Relaxed structures: Bi2SbTe3

In Bi2SbTe3, every Bi atom was replaced by As, Mo or In. Each began in the structure of Bi2SbTe3, and the atoms and the lattice relaxed within its symmetry.

Bi2SbTe3 (P-3m1), relaxed in r2SCAN+rVV10 (VASP):
{"group": "P-3m1", "cell": {"a": 4.391, "c": 24.661}, "sites": [["Bi", "2c", 0, 0, 0.1298], ["Bi", "2d", "1/3", "2/3", 0.2955], ["Sb", "2d", "1/3", "2/3", 0.5305], ["Te", "2c", 0, 0, 0.3657], ["Te", "2d", "1/3", "2/3", 0.0603], ["Te", "2d", "1/3", "2/3", 0.787]]}

Bi2SbTe3 (P-3m1), relaxed in rev-vdW-DF2 (VASP):
{"group": "P-3m1", "cell": {"a": 4.417, "c": 24.223}, "sites": [["Bi", "2c", 0, 0, 0.1276], ["Bi", "2d", "1/3", "2/3", 0.2961], ["Sb", "2d", "1/3", "2/3", 0.5315], ["Te", "2c", 0, 0, 0.3683], ["Te", "2d", "1/3", "2/3", 0.0561], ["Te", "2d", "1/3", "2/3", 0.7878]]}

As2SbTe3 (P-3m1), relaxed in rev-vdW-DF2 (VASP):
{"group": "P-3m1", "cell": {"a": 4.157, "c": 22.873}, "sites": [["As", "2c", 0, 0, 0.1265], ["As", "2d", "1/3", "2/3", 0.2853], ["Sb", "2d", "1/3", "2/3", 0.536], ["Te", "2c", 0, 0, 0.3548], ["Te", "2d", "1/3", "2/3", 0.058], ["Te", "2d", "1/3", "2/3", 0.7934]]}

Mo2SbTe3 (P-3m1), unstable to distortion according to a learned potential, relaxed in rev-vdW-DF2 (VASP):
{"group": "P-3m1", "cell": {"a": 3.394, "c": 28.737}, "sites": [["Mo", "2c", 0, 0, 0.1281], ["Mo", "2d", "1/3", "2/3", 0.2752], ["Sb", "2d", "1/3", "2/3", 0.5432], ["Te", "2c", 0, 0, 0.3394], ["Te", "2d", "1/3", "2/3", 0.064], ["Te", "2d", "1/3", "2/3", 0.7983]]}

In2SbTe3 (P-3m1), relaxed in rev-vdW-DF2 (VASP):
{"group": "P-3m1", "cell": {"a": 4.303, "c": 23.181}, "sites": [["In", "2c", 0, 0, 0.1255], ["In", "2d", "1/3", "2/3", 0.2924], ["Sb", "2d", "1/3", "2/3", 0.5339], ["Te", "2c", 0, 0, 0.3619], ["Te", "2d", "1/3", "2/3", 0.0605], ["Te", "2d", "1/3", "2/3", 0.7882]]}
